Relaxed structures: MoSSe

In MoSSe, a fraction x of the Mo atoms was replaced by W. Every composition used one cell of 12 atoms with 4 of these sites, and the atoms and the lattice relaxed.

MoSSe (Cm), relaxed in BEEF-vdW (VASP):
{"group": "Cm", "cell": {"a": 13.745, "b": 3.263, "c": 5.637, "beta": 96.08}, "sites": [["Mo", "2a", 0.0003, 0, 0.3335], ["Mo", "2a", 0.4999, 0, 0.8332], ["S", "2a", 0.1109, 0, 0.6955], ["S", "2a", 0.3893, 0, 0.1379], ["Se", "2a", 0.1266, 0.5, 0.1992], ["Se", "2a", 0.3736, 0.5, 0.6343]]}

MoSSe (Cm), relaxed in r2SCAN+rVV10 (our DFT code):
{"group": "Cm", "cell": {"a": 12.899, "b": 3.241, "c": 5.599, "beta": 97.0}, "sites": [["Mo", "2a", 0.0004, 0, 0.3335], ["Mo", "2a", 0.4999, 0, 0.8332], ["S", "2a", 0.1178, 0, 0.7002], ["S", "2a", 0.3825, 0, 0.1334], ["Se", "2a", 0.1334, 0.5, 0.2036], ["Se", "2a", 0.3668, 0.5, 0.6298]]}

Mo3WS4Se4 (P1), relaxed in r2SCAN+D3(BJ) (our DFT code):
12
Lattice="-3.2373 -5.5924 -0.0121 -3.2373 5.5924 0.0122 1.6187 -0.7772 -6.3668" pbc="T T T"
Mo -1.619 -2.648 -6.364
W -1.619 2.951 -6.354
S -1.619 -4.511 -4.865
S -1.619 1.085 -4.855
Se -3.237 -1.71 -4.662
Se 0 -1.71 -4.662
Se -3.237 -3.727 -1.715
Se -3.237 1.864 -1.7
S -4.86 -0.929 -1.505
S -1.615 -0.929 -1.504
Mo -4.861 0.936 0.001
Mo -1.613 0.936 0.001

Mo3WS4Se4 (P1), relaxed in rVV10 (our DFT code):
12
Lattice="-3.2889 -5.6789 -0.0023 -3.2889 5.6789 0.0023 1.6445 -0.7779 -6.4017" pbc="T T T"
Mo -1.644 -2.678 -6.396
W -1.644 3.007 -6.395
S -1.644 -4.567 -4.874
S -1.644 1.116 -4.874
Se -3.289 -1.721 -4.66
Se 0 -1.721 -4.66
Se -3.289 -3.788 -1.744
Se -3.289 1.889 -1.739
S -4.937 -0.946 -1.522
S -1.64 -0.946 -1.522
Mo -4.939 0.951 -0.001
Mo -1.639 0.951 0

Mo3WS4Se4 (P1), relaxed in r2SCAN+rVV10 (our DFT code):
12
Lattice="-3.241 -5.5988 -0.0116 -3.241 5.5988 0.0116 1.6205 -0.7773 -6.4108" pbc="T T T"
Mo -1.62 -2.65 -6.408
W -1.62 2.955 -6.398
S -1.621 -4.515 -4.906
S -1.62 1.088 -4.898
Se -3.241 -1.711 -4.704
Se 0 -1.711 -4.704
Se -3.241 -3.732 -1.716
Se -3.241 1.867 -1.702
S -4.866 -0.931 -1.507
S -1.616 -0.931 -1.506
Mo -4.867 0.937 0.001
Mo -1.615 0.937 0.001

Mo3WS4Se4 (P1), relaxed in HSE06+D3(BJ) (our DFT code):
12
Lattice="-3.1789 -5.4896 -0.0215 -3.1788 5.4896 0.0216 1.5895 -0.7742 -6.1077" pbc="T T T"
Mo -1.589 -2.61 -6.109
W -1.589 2.885 -6.088
S -1.589 -4.444 -4.612
S -1.589 1.045 -4.589
Se -3.176 -1.689 -4.41
Se -0.003 -1.688 -4.41
Se -3.179 -3.657 -1.713
Se -3.179 1.827 -1.692
S -4.768 -0.906 -1.51
S -1.589 -0.906 -1.508
Mo -4.773 0.919 0.003
Mo -1.585 0.919 0.003

MoWS2Se2 (Cm), relaxed in r2SCAN+D3(BJ) (our DFT code):
{"group": "Cm", "cell": {"a": 12.849, "b": 3.237, "c": 5.592, "beta": 97.1}, "sites": [["Mo", "2a", 0.4999, 0, 0.8321], ["S", "2a", 0.1185, 0, 0.7], ["S", "2a", 0.3821, 0, 0.1336], ["Se", "2a", 0.134, 0.5, 0.2041], ["Se", "2a", 0.366, 0.5, 0.6292], ["W", "2a", 0.0005, 0, 0.3347]]}

MoWS2Se2 (Cm), relaxed in rVV10 (our DFT code):
{"group": "Cm", "cell": {"a": 12.918, "b": 3.288, "c": 5.678, "beta": 96.99}, "sites": [["Mo", "2a", 0.4999, 0, 0.832], ["S", "2a", 0.1194, 0, 0.6994], ["S", "2a", 0.3812, 0, 0.1341], ["Se", "2a", 0.136, 0.5, 0.2035], ["Se", "2a", 0.364, 0.5, 0.6298], ["W", "2a", 0.0005, 0, 0.3348]]}

MoWS2Se2 (started in Cm), relaxed in BEEF-vdW (VASP):
12
Lattice="-3.2629 -5.6366 0.0057 -3.2629 5.6366 -0.0063 1.6309 -0.7615 -6.8528" pbc="T T T"
W -1.632 2.989 -6.852
W -1.632 -2.647 -6.846
S -1.632 -4.514 -5.327
S -1.632 1.123 -5.333
Se -3.264 -1.697 -5.118
Se -0.001 -1.697 -5.118
Se -3.263 -3.762 -1.729
Se -3.263 1.874 -1.735
S -4.894 -0.944 -1.514
S -1.631 -0.944 -1.514
Mo -4.894 0.946 -0.002
Mo -1.631 0.946 -0.001

MoWS2Se2 (Cm), relaxed in HSE06+D3(BJ) (our DFT code):
{"group": "Cm", "cell": {"a": 12.324, "b": 3.181, "c": 5.493, "beta": 97.5}, "sites": [["Mo", "2a", 0.4999, 0, 0.8321], ["S", "2a", 0.1238, 0, 0.7037], ["S", "2a", 0.3766, 0, 0.13], ["Se", "2a", 0.1394, 0.5, 0.2057], ["Se", "2a", 0.3607, 0.5, 0.6275], ["W", "2a", 0.0005, 0, 0.3346]]}

MoW3S4Se4 (P1), relaxed in r2SCAN+D3(BJ) (our DFT code):
12
Lattice="-3.2359 -5.5893 -0.0096 -3.2359 5.5893 0.0096 1.6179 -0.7739 -6.3913" pbc="T T T"
W -1.624 -2.641 -6.389
W -1.612 2.948 -6.379
S -1.621 -4.503 -4.885
S -1.615 1.086 -4.875
Se -3.236 -1.705 -4.681
Se 0 -1.706 -4.684
Se -3.236 -3.726 -1.717
Se -3.236 1.863 -1.706
S -4.854 -0.931 -1.51
S -1.618 -0.927 -1.506
Mo -4.854 0.933 0
W -1.618 0.939 0.002

MoW3S4Se4 (P1), relaxed in rVV10 (our DFT code):
12
Lattice="-3.2872 -5.6755 0 -3.2872 5.6755 -0.0001 1.6436 -0.7748 -6.4248" pbc="T T T"
W -1.65 -2.671 -6.419
W -1.637 3.005 -6.419
S -1.647 -4.559 -4.892
S -1.64 1.117 -4.891
Se -3.287 -1.716 -4.677
Se 0 -1.718 -4.68
Se -3.286 -3.788 -1.746
Se -3.288 1.887 -1.745
S -4.931 -0.947 -1.528
S -1.644 -0.944 -1.524
Mo -4.931 0.947 -0.002
W -1.644 0.954 0

MoW3S4Se4 (P1), relaxed in r2SCAN+rVV10 (our DFT code):
12
Lattice="-3.2388 -5.5943 -0.009 -3.2388 5.5943 0.009 1.6193 -0.7739 -6.4338" pbc="T T T"
W -1.626 -2.642 -6.431
W -1.613 2.952 -6.422
S -1.623 -4.506 -4.925
S -1.616 1.088 -4.916
Se -3.239 -1.706 -4.721
Se 0 -1.707 -4.724
Se -3.238 -3.73 -1.718
Se -3.239 1.864 -1.708
S -4.858 -0.932 -1.512
S -1.619 -0.928 -1.507
Mo -4.858 0.933 0
W -1.619 0.94 0.002

MoW3S4Se4 (P1), relaxed in HSE06+D3(BJ) (our DFT code):
12
Lattice="-3.1822 -5.4951 -0.0177 -3.1822 5.4951 0.0172 1.5906 -0.7703 -6.1216" pbc="T T T"
W -1.597 -2.606 -6.122
W -1.586 2.889 -6.104
S -1.591 -4.443 -4.617
S -1.592 1.052 -4.599
Se -3.183 -1.682 -4.419
Se -0.001 -1.687 -4.418
Se -3.178 -3.665 -1.718
Se -3.186 1.83 -1.699
S -4.773 -0.908 -1.515
S -1.591 -0.908 -1.514
Mo -4.773 0.917 0.001
W -1.591 0.923 0.003

WSSe (Cm), relaxed in rVV10 (our DFT code):
{"group": "Cm", "cell": {"a": 12.969, "b": 3.286, "c": 5.672, "beta": 96.77}, "sites": [["S", "2a", 0.1192, 0, 0.6992], ["S", "2a", 0.3812, 0, 0.1343], ["Se", "2a", 0.1359, 0.5, 0.2028], ["Se", "2a", 0.3643, 0.5, 0.6307], ["W", "2a", 0.0004, 0, 0.3335], ["W", "2a", 0.4999, 0, 0.8331]]}

WSSe (started in Cm), relaxed in BEEF-vdW (VASP):
12
Lattice="-3.2608 -5.6311 0.0233 -3.2608 5.6312 -0.0237 1.6299 -0.7414 -6.8909" pbc="T T T"
W -1.631 -2.618 -6.878
W -1.631 3.013 -6.902
S -1.631 1.142 -5.372
S -1.631 -4.489 -5.349
Se -3.261 -1.672 -5.147
Se -0.001 -1.672 -5.146
Se -3.261 -3.764 -1.721
Se -3.261 1.868 -1.745
S -4.891 -0.944 -1.518
S -1.63 -0.944 -1.518
W -4.891 0.939 -0.004
W -1.63 0.939 -0.004

WSSe (Cm), relaxed in r2SCAN+rVV10 (our DFT code):
{"group": "Cm", "cell": {"a": 12.988, "b": 3.237, "c": 5.591, "beta": 96.86}, "sites": [["S", "2a", 0.1176, 0, 0.6996], ["S", "2a", 0.3828, 0, 0.1338], ["Se", "2a", 0.1331, 0.5, 0.2032], ["Se", "2a", 0.3672, 0.5, 0.6303], ["W", "2a", 0.0004, 0, 0.3335], ["W", "2a", 0.5, 0, 0.8331]]}

WSSe (started in Cm), relaxed in HSE06+D3(BJ) (our DFT code):
12
Lattice="-3.1833 -5.4966 -0.019 -3.1833 5.4966 0.0186 1.5912 -0.7721 -6.1317" pbc="T T T"
W -1.592 -2.605 -6.133
W -1.592 2.892 -6.114
S -1.592 -4.445 -4.624
S -1.592 1.051 -4.606
Se -3.184 -1.689 -4.425
Se 0 -1.689 -4.425
Se -3.183 -3.664 -1.721
Se -3.183 1.833 -1.702
S -4.775 -0.908 -1.518
S -1.592 -0.908 -1.518
W -4.775 0.918 0.003
W -1.592 0.918 0.003
